Relaxed structures: HfZrO4

Films of HfZrO4 with (110) faces were cut to different thicknesses. Each has the bulk's composition, and bare surfaces. Indices refer to the conventional cell of the ordered crystal (I41/a). On the tetragonal axes of the simpler crystal in which Zr and Hf aren't told apart, (110) is of the type {100}. The in-plane lattice was held at the bulk's, and all atoms relaxed.

The (110) surface of HfZrO4 (I41/a), 3.6 Å film, relaxed in r2SCAN (VASP):
12
Lattice="6.3155 -0.0164 0 -2.236 5.9065 0 0 0 14.8104" pbc="T T F"
O 3.203 2.18 6.444
O 0.876 3.71 6.444
O 5.193 0.801 6.491
O -1.113 5.089 6.491
Zr 3.158 -0.008 6.897
Hf -1.118 2.953 6.956
Zr 0 0 7.914
Hf 2.04 2.945 7.854
O 2.035 0.81 8.319
O 2.044 5.08 8.319
O 0.045 2.189 8.366
O 4.034 3.701 8.366

The (110) surface of HfZrO4 (I41/a), 5.4 Å film, relaxed in r2SCAN (VASP):
18
Lattice="6.3155 -0.0164 0 -2.236 5.9065 0 0 0 16.5952" pbc="T T F"
O 3.411 2.1 5.958
O 0.917 3.388 6.502
Zr 3.205 0.253 6.568
O 5.357 0.785 6.597
Hf -1.059 2.896 6.735
O -0.97 5.065 6.712
O 1.952 5.193 8.129
O 2.263 1.012 8.277
Hf 1.812 3.103 8.298
O 3.928 3.415 8.318
Zr -2.198 5.88 8.298
O -0.096 2.237 8.467
O -1.003 5.017 9.884
Hf 0.996 5.864 9.86
O 5.228 0.599 9.998
Zr 4.969 2.801 10.027
O 1.23 3.84 10.093
O 3.313 1.958 10.637

The (110) surface of HfZrO4 (I41/a), 7.1 Å film, relaxed in r2SCAN (VASP):
24
Lattice="6.3155 -0.0164 0 -2.236 5.9065 0 0 0 18.38" pbc="T T F"
O 4.809 1.054 6.419
O 2.821 2.437 6.367
O 0.518 3.974 6.422
O -1.475 5.347 6.366
Zr 2.73 0.29 6.76
Hf 4.767 3.234 6.791
Zr 5.928 0.247 7.879
Hf 1.654 3.218 7.873
O 1.552 1.129 8.146
O 3.579 4.034 8.175
O -0.496 2.541 8.34
O 1.525 5.463 8.341
O 5.694 0.396 10.04
O 1.437 3.381 10.039
O 3.646 1.808 10.234
O -0.618 4.809 10.205
Zr -0.73 2.689 10.501
Hf 1.307 5.626 10.507
Zr 2.468 2.647 11.62
Hf -1.806 5.61 11.589
O 2.376 0.5 12.013
O 0.388 1.883 11.961
O 4.436 3.497 12.014
O 2.443 4.87 11.958
